Relaxed structures: InGa3AsBi3

In InGa3AsBi3, a fraction x of the As atoms was replaced by P. Every composition used one cell of 16 atoms with 2 of these sites, and the atoms and the lattice relaxed.

In2Ga6AsPBi6 (Imm2), relaxed in PBEsol (VASP):
{"group": "Imm2", "cell": {"a": 8.793, "b": 8.819, "c": 12.51}, "sites": [["As", "2b", 0, 0.5, 0.8675], ["Bi", "2a", 0, 0, 0.3747], ["Bi", "2b", 0, 0.5, 0.3729], ["Bi", "8e", 0.2428, 0.2498, 0.6296], ["Ga", "4c", 0.2285, 0, 0.7583], ["Ga", "4c", 0.2351, 0.5, 0.7562], ["Ga", "4d", 0, 0.2513, 0.4997], ["In", "4d", 0, 0.2451, 0.9854], ["P", "2a", 0, 0, 0.8668]]}

InGa3PBi3 (Amm2), relaxed in r2SCAN (VASP):
{"group": "Amm2", "cell": {"a": 4.402, "b": 8.786, "c": 12.509}, "sites": [["Bi", "2b", 0.5, 0, 0.6263], ["Bi", "4d", 0, 0.2426, 0.3702], ["Ga", "2a", 0, 0, 0.5001], ["Ga", "4e", 0.5, 0.2289, 0.2417], ["In", "2a", 0, 0, 0.0165], ["P", "2b", 0.5, 0, 0.1334]]}

InGa3PBi3 (Amm2), relaxed in PBEsol (VASP):
{"group": "Amm2", "cell": {"a": 4.388, "b": 8.75, "c": 12.459}, "sites": [["Bi", "2b", 0.5, 0, 0.6269], ["Bi", "4d", 0, 0.2427, 0.3702], ["Ga", "2a", 0, 0, 0.5006], ["Ga", "4e", 0.5, 0.2284, 0.2415], ["In", "2a", 0, 0, 0.0165], ["P", "2b", 0.5, 0, 0.1326]]}
